Relaxed structures: InAl3N4

One point defect at a time was put into InAl3N4: N vacancy (site 1 of 4); Al vacancy (site 1 of 3); Al vacancy (site 2 of 3). The perfect cell has 32 atoms. Its lattice was held, and the atoms relaxed.

A neutral N vacancy (site 1 of 4) in InAl3N4 (Cm), 32-atom cell, spin-polarized, relaxed in PBEsol (Quantum ESPRESSO):
31
Lattice="0 6.4107 0 2.6645 -3.2054 -4.8932 -9.1785 -3.2054 -4.9165" pbc="T T T"
In -6.958 -4.808 -8.958
In -6.916 -1.603 -8.97
N -5.059 -4.808 -7.998
N -4.956 -1.603 -8.034
Al -4.982 -3.205 -6.952
Al -4.982 0 -6.952
Al -2.348 1.603 -6.55
Al -2.328 -1.603 -6.382
N -3.281 -3.201 -6.1
N -3.281 -0.004 -6.1
N -6.539 -3.178 -5.712
N -6.539 -0.027 -5.712
N -0.601 -1.603 -5.562
N -0.63 1.603 -5.624
Al -6.514 1.603 -4.693
Al -6.452 -1.603 -4.545
Al -0.575 0.02 -4.486
Al -0.575 3.185 -4.486
In -3.844 0.195 -3.976
In -3.844 3.011 -3.976
N -4.865 -1.603 -3.535
N 1.032 0.018 -3.515
N 1.032 3.187 -3.515
N -1.868 0.009 -3.068
N -1.868 3.196 -3.068
Al -1.816 1.603 -2.01
Al -1.825 4.808 -2.038
Al 0.861 0.017 -1.675
Al 0.861 3.188 -1.675
N -0.068 1.603 -1.22
N -0.046 4.808 -1.241

A neutral Al vacancy (site 2 of 3) in InAl3N4 (Cm), 32-atom cell, spin-polarized, relaxed in PBEsol (Quantum ESPRESSO):
31
Lattice="0 6.4107 0 2.6645 -3.2054 -4.8932 -9.1785 -3.2054 -4.9165" pbc="T T T"
In -6.951 -4.818 -8.921
In -6.951 -1.593 -8.921
N -5.075 -4.591 -8.081
N -5.075 -1.82 -8.081
Al -5.028 -3.205 -6.843
Al -2.323 -1.645 -6.595
Al -2.323 1.645 -6.595
N -3.277 -3.205 -6.113
N -2.988 0 -6.111
N -6.567 -3.205 -5.638
N -0.602 -1.634 -5.636
N -0.602 1.634 -5.636
N -6.828 0 -5.439
Al -0.596 0 -4.556
Al -6.46 -1.621 -4.525
Al -6.46 1.621 -4.525
Al -0.545 3.205 -4.502
In -3.724 0 -4.208
In -3.658 3.205 -4.045
N -4.868 -1.595 -3.557
N -4.868 1.595 -3.557
N 0.984 0 -3.509
N 1.02 3.205 -3.451
N -1.863 0 -3.112
N -1.806 3.205 -3.051
Al -1.808 1.577 -2.031
Al -1.808 4.833 -2.031
Al 0.854 0 -1.643
Al 0.78 3.205 -1.596
N -0.108 1.572 -1.205
N -0.108 4.839 -1.205
